Crystal record: AgTlSTe (P1)

AgTlSTe was built from AgInSTe (I212121; itself made from AgInTe2 by substitution) by rearranging the S and Te atoms into a pattern of space group P1, then replacing In by Tl.

How was it computed?
We optimised the atoms and lattice with plane-wave PBE in VASP. For comparison we relaxed it with the machine-learned potential PET-OMat-S.

Computing times, on virtual CPUs of a shared server
Method | k-points | One run
PBE (VASP) | 4×4×3 | 3.1 min on 6 CPUs
PET-OMat-S | n/a | under 1 s on 1 CPU
One run is the wall time to compute the 16-atom cell from scratch, at fixed geometry with those k-points, plus any analysis of its bands, orbitals and charges, which differs between methods.

The formation energy's elemental references include the S8 molecule.

Where are the atoms?
The crystal is triclinic (P1). Its primitive cell in extended XYZ format, in Å:
16
Lattice="-3.1842 -3.1075 -6.2775 -3.1445 -3.1541 6.2802 -6.3299 6.2627 -0.0455" pbc="T T T"
S -7.866 3.028 3.168
S -4.772 0.131 -3.214
S -7.927 3.114 -3.203
S -4.839 3.216 -0.038
Te -4.606 0.031 3.139
Te -1.577 -0.168 -0.032
Te -8.001 -0.141 0.008
Te -4.73 -2.919 0.007
Ag -9.411 1.376 4.489
Ag -6.185 -1.277 -1.737
Ag -2.948 -1.765 1.786
Ag -6.565 1.424 -4.628
Tl -9.518 1.588 -1.727
Tl -3.333 1.635 -1.532
Tl -3.175 -1.533 -4.599
Tl -6.342 1.684 1.489

Tl has 2 S at 2.63 to 2.69 and 2 Te at 2.88 to 2.93 Å.

What is known of its stability?
At 0 K, PET-OMat-S finds no imaginary vibration at the zone centre.

What does the calculation predict?
Property | Method and value
Formation energy (eV/atom) | PBE gives −0.113, PET-OMat-S gives −0.130
Volume per atom (Å³) | PBE gives 31.11, PET-OMat-S gives 31.06
Bulk modulus (GPa) | PET-OMat-S gives 37

It has no band gap in PBE.